Cubic YAuCu4 from first principles

The starting structure is that of ErAuCu4 (F-43m), with Er replaced by Y.

How was it computed?
Structure relaxed by PBE in the program VASP. Relaxed separately: the machine-learned potential SevenNet-l3i5.

Computing times, on virtual CPUs of a shared server
Method | k-points | One run
PBE (VASP) | 9×9×9 | 1.7 min on 1 CPU
SevenNet-l3i5 | n/a | under 1 s on 1 CPU
One run is the wall time to compute the 6-atom cell from scratch, at fixed geometry with those k-points, plus any analysis of its bands, orbitals and charges, which differs between methods.

The density of states is a broadened average over interpolated bands, and can be 20% or more from the value at the Fermi level itself.

Where are the atoms?
{"space_group": "F-43m (No. 216)", "abc_angstrom": [7.147, 7.147, 7.147], "angles": [90, 90, 90], "sites": [["Cu", "16e", 0.1242, 0.1242, 0.3758], ["Y", "4a", 0, 0, 0], ["Au", "4d", 0.25, 0.25, 0.75]]}

What is known of its stability?
At 0 K, SevenNet-l3i5 finds no imaginary vibration in a supercell of 48 atoms.

What does the calculation predict?
Property | Method and value
Formation energy (eV/atom) | PBE gives −0.342, SevenNet-l3i5 gives −0.342
Volume per atom (Å³) | PBE gives 15.21, SevenNet-l3i5 gives 15.12
Bulk modulus (GPa) | SevenNet-l3i5 gives 122
Density of states at E_F (states/eV per atom) | PBE gives 0.56

It has no band gap in PBE.